Crystal record: Cs2PtH4 (I4/mmm)

Cs2PtH4 was built from K2PtH4 (I4/mmm) by replacing K by Cs.

Method
The geometry is from HSE06 (VASP, 520 eV cutoff) under symmetry constraints. Values from r2SCAN (VASP) and the machine-learned potential PET-MAD-S 1.6 follow a separate relaxation.

Computing times, on virtual CPUs of a shared Intel Xeon server
Method | k-points | One run
HSE06 (VASP) | 4×4×4 | 7.9 min on 6 CPUs
r2SCAN (VASP) | 6×6×6 | 2.9 min on 1 CPU
v2-sregTM (VASP) | 6×6×6 | 1.8 min on 1 CPU
MS2 (VASP) | 6×6×6 | 2.8 min on 1 CPU
DD-PBE0 (VASP) | 3×3×3 | 4.2 min on 1 CPU
HSE06+BSE (VASP) | 6×6×6 | 29 min on 16 CPUs
PET-MAD-S 1.6 | n/a | under 1 s on 1 CPU
One run is the wall time to compute the 7-atom cell from scratch, at fixed geometry with those k-points, plus any analysis of its bands, orbitals and charges, which differs between methods. One run of DD-PBE0 (VASP) leaves out the run for its permittivity. Semilocal runs correct the energies, forces and stresses of HSE06 (VASP) for a coarse k-mesh, and a single run's time leaves them out. The time of a method with +BSE in its name includes its semilocal bands and screening, but not the run whose gap it borrows.

Spin-orbit coupling is left out of the properties listed below, though the crystal holds Pt. The HSE06 k-mesh is coarse, which can put its gap about 0.05 eV off.

Structure
The crystal is tetragonal (I4/mmm). Its primitive cell in JSON:
{"lattice_angstrom": [[-3.1603, 3.1603, 4.3226], [3.1603, -3.1603, 4.3226], [3.1603, 3.1603, -4.3226]], "species": ["H", "H", "H", "H", "Cs", "Cs", "Pt"], "fractional": [[0.1848, 0.1848, 0.3695], [0.8152, 0.8152, 0.6305], [0.1848, 0.8152, 0.0], [0.8152, 0.1848, 0.0], [0.75, 0.25, 0.5], [0.25, 0.75, 0.5], [0.0, 0.0, 0.0]]}

Properties
Property | Method and value
Band gap (eV) | HSE06 gives 3.50, r2SCAN gives 2.76
Formation energy (eV/atom) | HSE06 gives −0.473, r2SCAN gives −0.483, PET-MAD-S 1.6 gives −0.456
Volume per atom (Å³) | HSE06 gives 24.67, r2SCAN gives 24.27, PET-MAD-S 1.6 gives 24.35
Harmonic-mean electron mass (m_e) | r2SCAN gives 0.545

In HSE06 the gap is indirect; the valence edge is mainly Pt d. The hybrid DD-PBE0 in the program VASP disagrees on the band gap, giving 4.89 eV. LDA in the program GPAW disagrees on the volume per atom, giving 21.79 Å³. Excitons were added by the Bethe-Salpeter equation (HSE06+BSE, in VASP), on r2SCAN bands moved rigidly to the gap of HSE06. In tests, such excitons' binding energies lay 10 to 90% above those of published calculations. The ions are held still. In a polar crystal their screening weakens the real binding, at times severalfold if it is well under 1 eV. HSE06's gap is often 1 to 3 eV too narrow in a wide-gap crystal, and about 1 eV in a thin film, which puts the excitons too low by as much, and an index up to 15% too high. In HSE06+BSE, the lowest direct exciton's binding energy is 1.33 eV and the lowest bright exciton's energy is 2.37 eV. The binding energy counts from the smallest direct gap, and that exciton is bright.

Stability
At 0 K, PBEsol in the program Quantum ESPRESSO finds no imaginary vibration at the zone centre, though PET-MAD-S 1.6 finds almost no stiffness against one strain.